Crystal record: Be2Si2BiAs3 (C2)

This crystal was built from Be2Si2PAs3 (C2) by replacing P by Bi.

Structure relaxed by HSE06 in the program VASP. Relaxed separately: r2SCAN (VASP), the machine-learned potential SevenNet-l3i5 and TPSS (VASP).

Computing times, on virtual CPUs of a shared Intel Xeon server
Method | k-points | One run
HSE06 (VASP) | 3×3×3 | 6.9 min on 6 CPUs
r2SCAN (VASP) | 5×5×5 | 5.4 min on 1 CPU
TPSS (VASP) | 5×5×5 | 3.2 min on 1 CPU
mTASK (VASP) | 5×5×5 | 3.1 min on 1 CPU
DD-r2SCANH (VASP) | 3×3×3 | 2.9 min on 6 CPUs
SevenNet-l3i5 | n/a | under 1 s on 1 CPU
One run is the wall time to compute the 8-atom cell from scratch, at fixed geometry with those k-points, plus any analysis of its bands, orbitals and charges, which differs between methods. One run of DD-r2SCANH (VASP) leaves out the run for its permittivity. Semilocal runs correct the energies, forces and stresses of HSE06 (VASP) for a coarse k-mesh, and a single run's time leaves them out.

Spin-orbit coupling is left out of the properties listed below, though the crystal holds Bi. Optical values are for the mean permittivity over polarisations, from direct transitions, broadened by 0.1 eV or more, and lack excitons, local fields and phonons. They have a k-mesh of their own (8×8×8), which can leave them a few per cent off. For HSE06 they come from its own bands, often on a coarser mesh. The onset of absorption is not the band gap. In tests on known crystals, it was typically 23% too low in PBEsol and 8% too low in r2SCAN, but 9% too high with the hybrid HSE06. In tests on transparent crystals, the index at 589 nm was typically 11% too high in PBEsol and 6% too high in r2SCAN, and 3 or 4% off with the hybrid HSE06. In tests on known crystals, the index and extinction at 193 nm were typically 0.1 off, and at times 0.6. A method whose gap is too narrow can find absorption in a crystal that is really transparent at that wavelength. The HSE06 k-mesh is coarse, which can put its gap about 0.05 eV off.

The crystal is monoclinic, C2 (No. 5), with a = 12.217 Å, b = 5.476 Å, c = 5.494 Å, β = 116.4°. Its sites are Be 4c (0.1340, 0.975, 0.361); Si 4c (0.3705, 0.011, 0.107); Bi 2b (0, 0.213, 1/2); As 2a (0, 0.765, 0), 4c (0.2499, 0.246, 0.264).

Property | HSE06 | r2SCAN | SevenNet-l3i5 | TPSS
Band gap (eV) | 1.09 | 0.78 | n/a | 0.56
Formation energy (eV/atom) | −0.127 | −0.110 | −0.020 | −0.033
Volume per atom (Å³) | 20.58 | 20.79 | 21.35 | 21.09
Onset of strong absorption (10 per μm), in eV | 2.65 | 2.24 | n/a | 1.95
Reflectance at 589 nm (%) | 32.6 | 38.8 | n/a | 43.0
Refractive index at 589 nm | 3.66 | 4.28 | n/a | 4.68
Extinction coefficient at 193 nm | 2.88 | 2.68 | n/a | 2.64
Bulk modulus (GPa) | n/a | n/a | 61 | n/a
Harmonic-mean electron mass (m_e) | n/a | 0.293 | n/a | 0.286
Harmonic-mean hole mass (m_e) | n/a | 0.20 | n/a | 0.19

In HSE06 the gap is indirect; the valence edge is mainly As p and Bi p.

At 0 K, SevenNet-l3i5 finds no imaginary vibration in a supercell of 64 atoms.